SrMgSe4 (I222)

SrMgSe4 was derived from SrCaO4 (C2) by replacing Ca by Mg, then replacing O by Se.

Method
Our DFT code relaxed the cell in r2SCAN, with our DFT code's soft PAW datasets, plane waves to 500 eV, Gaussian smearing of 0.02 eV. That geometry also served for the hybrid HSE06 (our DFT code). A copy was also relaxed with PBEsol (our DFT code).

Computing times, on virtual CPUs of a shared AMD EPYC server
Method | k-points | One run
r2SCAN (our DFT code) | 7×7×4 | 79 s on 1 CPU
PBEsol (our DFT code) | 7×7×4 | 61 s on 1 CPU
r2SCAN+D3(BJ)-ATM (our DFT code) | 7×7×4 | 50 s on 1 CPU
mTASK (VASP) | 7×7×4 | not given
DD-RSH-CAM (VASP) | 4×4×2 | not given
HSE06 (our DFT code) | 4×4×2 | 56 s on 1 CPU
One run is the wall time to compute the 6-atom cell from scratch, at fixed geometry with those k-points, plus any analysis of its bands, orbitals and charges, which differs between methods. One run of DD-RSH-CAM (VASP) leaves out the run for its permittivity.

The cell's proportions changed by 83% as it relaxed.

Structure
The crystal is orthorhombic (I222). Its primitive cell in extended XYZ format, in Å:
6
Lattice="5.3707 -2.724 0.151 5.3707 2.724 0.151 -4.931 0 5.2038" pbc="T T T"
Se -1.823 0.295 4.394
Se 7.634 0.295 1.111
Se 4.73 1.325 3.298
Se 1.081 1.325 2.208
Mg 2.905 -0.552 2.753
Sr 5.371 2.172 0.151

Sr has 8 Se at 3.09 to 3.32 Å; Mg has 4 Se at 2.67 Å.

Properties
Property | Method and value
Band gap (eV) | r2SCAN gives 1.39, HSE06 gives 1.87, PBEsol gives 0.79
Formation energy (eV/atom) | r2SCAN gives −1.180, PBEsol gives −1.028
Volume per atom (Å³) | r2SCAN gives 26.05, PBEsol gives 24.80
Mean static permittivity | r2SCAN gives 11.5, PBEsol gives 14.1
Bulk modulus (GPa) | PBEsol gives 44
Harmonic-mean electron mass (m_e) | r2SCAN gives 0.387, PBEsol gives 0.320

In r2SCAN the gap is indirect; the valence edge is mainly Se p. mTASK in the program VASP disagrees on the harmonic-mean electron mass, giving 0.552 m_e. The cohesive energies that follow leave out zero-point motion and spin-orbit coupling. Auxiliary-field quantum Monte Carlo (AFQMC, in our DFT code with VASP) gives a cohesive energy of 3.48 ± 0.08 eV/atom at the r2SCAN geometry, while PBEsol gives 3.61, r2SCAN gives 3.45, Hartree-Fock gives 2.01 and the RPA on Hartree-Fock's orbitals gives 3.15.

Stability
At 0 K, r2SCAN finds no imaginary vibration at the zone centre, though the machine-learned potential MACE-MPA-0 finds it unstable, with imaginary vibration in a supercell of 48 atoms (down to 34i cm⁻¹).